Relaxed structures: GaB2P2Sb

Hydrostatic pressure was applied to GaB2P2Sb. The atoms and the lattice relaxed at each pressure.

GaB2P2Sb (P3m1), relaxed in PBEsol (VASP):
{"group": "P3m1", "cell": {"a": 3.583, "c": 8.884}, "sites": [["B", "1b", "1/3", "2/3", 0.6768], ["B", "1c", "2/3", "1/3", 0.3286], ["Ga", "1a", 0, 0, 0.9997], ["P", "1a", 0, 0, 0.2634], ["P", "1b", "1/3", "2/3", 0.8957], ["Sb", "1c", "2/3", "1/3", 0.5858]]}

GaB2P2Sb (P3m1), at 5 GPa, relaxed in r2SCAN (VASP):
{"group": "P3m1", "cell": {"a": 3.547, "c": 8.797}, "sites": [["B", "1b", "1/3", "2/3", 0.6769], ["B", "1c", "2/3", "1/3", 0.3283], ["Ga", "1a", 0, 0, 0.0002], ["P", "1a", 0, 0, 0.263], ["P", "1b", "1/3", "2/3", 0.896], ["Sb", "1c", "2/3", "1/3", 0.5857]]}

GaB2P2Sb (P3m1), at 5 GPa, relaxed in PBEsol (VASP):
{"group": "P3m1", "cell": {"a": 3.53, "c": 8.775}, "sites": [["B", "1b", "1/3", "2/3", 0.6767], ["B", "1c", "2/3", "1/3", 0.3276], ["Ga", "1a", 0, 0, 0.0012], ["P", "1a", 0, 0, 0.264], ["P", "1b", "1/3", "2/3", 0.8956], ["Sb", "1c", "2/3", "1/3", 0.5849]]}

GaB2P2Sb (P3m1), at 10 GPa, relaxed in r2SCAN (VASP):
{"group": "P3m1", "cell": {"a": 3.502, "c": 8.704}, "sites": [["B", "1b", "1/3", "2/3", 0.6768], ["B", "1c", "2/3", "1/3", 0.3276], ["Ga", "1a", 0, 0, 0.0013], ["P", "1a", 0, 0, 0.2635], ["P", "1b", "1/3", "2/3", 0.8959], ["Sb", "1c", "2/3", "1/3", 0.585]]}

GaB2P2Sb (P3m1), at 10 GPa, relaxed in PBEsol (VASP):
{"group": "P3m1", "cell": {"a": 3.482, "c": 8.688}, "sites": [["B", "1b", "1/3", "2/3", 0.6768], ["B", "1c", "2/3", "1/3", 0.3268], ["Ga", "1a", 0, 0, 0.0027], ["P", "1a", 0, 0, 0.2646], ["P", "1b", "1/3", "2/3", 0.8952], ["Sb", "1c", "2/3", "1/3", 0.5839]]}

GaB2P2Sb (P3m1), at 20 GPa, relaxed in r2SCAN (VASP):
{"group": "P3m1", "cell": {"a": 3.425, "c": 8.56}, "sites": [["B", "1b", "1/3", "2/3", 0.6768], ["B", "1c", "2/3", "1/3", 0.3262], ["Ga", "1a", 0, 0, 0.0036], ["P", "1a", 0, 0, 0.2645], ["P", "1b", "1/3", "2/3", 0.8953], ["Sb", "1c", "2/3", "1/3", 0.5836]]}

GaB2P2Sb (P3m1), at 20 GPa, relaxed in PBEsol (VASP):
{"group": "P3m1", "cell": {"a": 3.4, "c": 8.564}, "sites": [["B", "1b", "1/3", "2/3", 0.6771], ["B", "1c", "2/3", "1/3", 0.3254], ["Ga", "1a", 0, 0, 0.0056], ["P", "1a", 0, 0, 0.2656], ["P", "1b", "1/3", "2/3", 0.8943], ["Sb", "1c", "2/3", "1/3", 0.5821]]}
